Relaxed structures: CoNiB2

One point defect at a time was put into CoNiB2: Ni vacancy; C interstitial. The perfect cell has 24 atoms. Its lattice was held, and the atoms relaxed.

A neutral Ni vacancy in CoNiB2 (Amm2), 24-atom cell, relaxed in PBEsol (VASP):
{"group": "Imm2", "cell": {"a": 5.949, "b": 8.62, "c": 7.213}, "sites": [["B", "2a", 0, 0, 0.823], ["B", "2b", 0, 0.5, 0.3235], ["B", "4c", 0.2486, 0, 0.6802], ["B", "4d", 0, 0.1708, 0.3243], ["B", "4d", 0, 0.3452, 0.8158], ["B", "8e", 0.2487, 0.3359, 0.6808], ["Co", "4c", 0.2462, 0, 0.3908], ["Co", "8e", 0.2449, 0.3386, 0.394], ["Ni", "2a", 0, 0, 0.1074], ["Ni", "4d", 0, 0.1746, 0.6077], ["Ni", "4d", 0, 0.3335, 0.102]]}

A neutral C interstitial in CoNiB2 (Amm2), 24-atom cell, relaxed in PBEsol (VASP):
{"group": "Imm2", "cell": {"a": 5.949, "b": 8.62, "c": 7.213}, "sites": [["B", "2a", 0, 0, 0.8251], ["B", "2b", 0, 0.5, 0.3236], ["B", "4c", 0.2453, 0, 0.6894], ["B", "4d", 0, 0.1767, 0.3266], ["B", "4d", 0, 0.3263, 0.8256], ["B", "8e", 0.242, 0.1701, 0.1803], ["C", "2b", 0, 0.5, 0.8908], ["Co", "4c", 0.202, 0, 0.4049], ["Co", "8e", 0.2479, 0.1637, 0.8977], ["Ni", "2a", 0, 0, 0.1047], ["Ni", "2b", 0, 0.5, 0.6065], ["Ni", "4d", 0, 0.1769, 0.6131], ["Ni", "4d", 0, 0.3363, 0.1052]]}
